Relaxed structures: Ti3MoSi4

One point defect at a time was put into Ti3MoSi4: Mo vacancy; C interstitial. The perfect cell has 32 atoms. Its lattice was held, and the atoms relaxed.

A neutral Mo vacancy in Ti3MoSi4 (Pmmm), 32-atom cell, relaxed in r2SCAN:
{"group": "Fmmm", "cell": {"a": 8.738, "b": 14.046, "c": 15.01}, "sites": [["Mo", "4a", 0, 0, 0], ["Mo", "8h", 0, 0.2491, 0], ["Si", "16j", 0.25, 0.25, 0.1231], ["Si", "16m", 0, 0.1195, 0.3746], ["Si", "16m", 0, 0.1274, 0.1227], ["Si", "16n", 0.2311, 0, 0.3746], ["Ti", "8c", 0, 0.25, 0.25], ["Ti", "8i", 0, 0, 0.2408], ["Ti", "16k", 0.25, 0.1253, 0.25], ["Ti", "16o", 0.2375, 0.1228, 0.5]]}

A neutral Mo vacancy in Ti3MoSi4 (Pmmm), 32-atom cell, relaxed in PBEsol:
{"group": "Fmmm", "cell": {"a": 8.667, "b": 13.921, "c": 15.015}, "sites": [["Mo", "4a", 0, 0, 0], ["Mo", "8h", 0, 0.2468, 0], ["Si", "16j", 0.25, 0.25, 0.123], ["Si", "16m", 0, 0.1196, 0.3757], ["Si", "16m", 0, 0.1261, 0.1238], ["Si", "16n", 0.2441, 0, 0.3747], ["Ti", "8c", 0, 0.25, 0.25], ["Ti", "8i", 0, 0, 0.2439], ["Ti", "16k", 0.25, 0.1253, 0.25], ["Ti", "16o", 0.235, 0.1231, 0.5]]}

A neutral C interstitial in Ti3MoSi4 (Pmmm), 32-atom cell, relaxed in r2SCAN:
33
Lattice="-7.0231 0 -4.3688 7.0231 0 -4.3688 0 -7.505 -4.3688" pbc="T T T"
Si -0.064 -5.595 -10.862
Si -1.756 -5.493 -9.014
Si -1.756 -2.011 -8.75
Ti 0.101 -3.784 -8.731
Si 5.267 -5.561 -8.453
Si -5.404 -5.621 -8.365
Si 1.892 -5.621 -8.365
Si 1.85 -1.67 -8.204
Mo -0.159 -0.082 -8.205
Mo -3.372 -7.142 -8.098
Mo -0.139 -7.142 -8.098
Ti -1.756 -4.301 -6.662
Si -3.349 -2.149 -6.711
Si -0.162 -2.149 -6.711
Si 3.575 -5.595 -6.493
Ti -5.299 -3.711 -6.497
Ti 1.787 -3.711 -6.497
Ti 5.267 -3.634 -6.495
Si 3.492 -1.782 -6.364
Ti -1.756 -7.429 -5.992
Ti -1.756 -0.197 -6.005
Ti 1.529 -0.122 -5.952
Si -3.671 -5.758 -5.904
Si 0.16 -5.758 -5.904
C -1.756 -2.401 -5.599
Ti 3.41 -3.784 -4.362
Ti -3.431 -3.509 -4.405
Ti -0.08 -3.509 -4.405
Si 1.662 -1.67 -3.835
Si -1.756 -1.589 -3.769
Mo 3.671 -0.082 -3.836
Si 0.02 -1.782 -1.995
Ti 1.983 -0.122 -1.583

A neutral C interstitial in Ti3MoSi4 (Pmmm), 32-atom cell, relaxed in PBEsol:
33
Lattice="-6.9606 0 -4.3337 6.9606 0 -4.3337 0 -7.5075 -4.3337" pbc="T T T"
Si -0.052 -5.604 -10.733
Si -1.74 -5.49 -8.916
Si -1.74 -2.014 -8.666
Ti 0.106 -3.792 -8.63
Si 5.22 -5.567 -8.386
Si -5.352 -5.625 -8.282
Si 1.872 -5.625 -8.282
Si 1.849 -1.697 -8.194
Mo -0.147 -0.074 -8.163
Mo -3.353 -7.155 -8.064
Mo -0.127 -7.155 -8.064
Ti -1.74 -4.271 -6.599
Si -3.334 -2.126 -6.634
Si -0.146 -2.126 -6.634
Si 3.532 -5.604 -6.4
Ti -5.262 -3.697 -6.429
Ti 1.782 -3.697 -6.429
Ti 5.22 -3.642 -6.427
Si 3.458 -1.778 -6.276
Ti -1.74 -7.424 -5.965
Ti -1.74 -0.177 -5.977
Si -3.655 -5.745 -5.903
Si 0.175 -5.745 -5.903
Ti 1.523 -0.116 -5.935
C -1.74 -2.401 -5.538
Ti -3.389 -3.549 -4.361
Ti -0.092 -3.549 -4.361
Ti 3.374 -3.792 -4.296
Si 1.631 -1.697 -3.861
Mo 3.627 -0.074 -3.829
Si -1.74 -1.603 -3.745
Si 0.022 -1.778 -1.942
Ti 1.957 -0.116 -1.601
